Relaxed structures: Ba4IrO6

In Ba4IrO6, every O atom was replaced by S or Se. Each began in the structure of Ba4IrO6, and the atoms and the lattice relaxed within its symmetry.

Ba4IrO6 (R-3c), spin-polarized, relaxed in r2SCAN (VASP):
{"group": "R-3c", "cell": {"a": 10.253, "c": 12.625}, "sites": [["Ba", "6a", 0, 0, 0.25], ["Ba", "18e", 0, 0.3672, 0.25], ["Ir", "6b", 0, 0, 0], ["O", "36f", 0.0222, 0.1772, 0.4061]]}

Ba4IrO6 (R-3c), spin-polarized, relaxed in PBEsol (VASP):
{"group": "R-3c", "cell": {"a": 10.133, "c": 12.516}, "sites": [["Ba", "6a", 0, 0, 0.25], ["Ba", "18e", 0, 0.3665, 0.25], ["Ir", "6b", 0, 0, 0], ["O", "36f", 0.0214, 0.1775, 0.4057]]}

Ba4IrS6 (R-3c), relaxed in PBEsol (VASP):
{"group": "R-3c", "cell": {"a": 11.622, "c": 14.597}, "sites": [["Ba", "6a", 0, 0, 0.25], ["Ba", "18e", 0, 0.3712, 0.25], ["Ir", "6b", 0, 0, 0], ["S", "36f", 0.024, 0.1819, 0.4047]]}

Ba4IrSe6 (R-3c), relaxed in PBEsol (VASP):
{"group": "R-3c", "cell": {"a": 12.054, "c": 15.23}, "sites": [["Ba", "6a", 0, 0, 0.25], ["Ba", "18e", 0, 0.3738, 0.25], ["Ir", "6b", 0, 0, 0], ["Se", "36f", 0.0259, 0.1852, 0.4038]]}
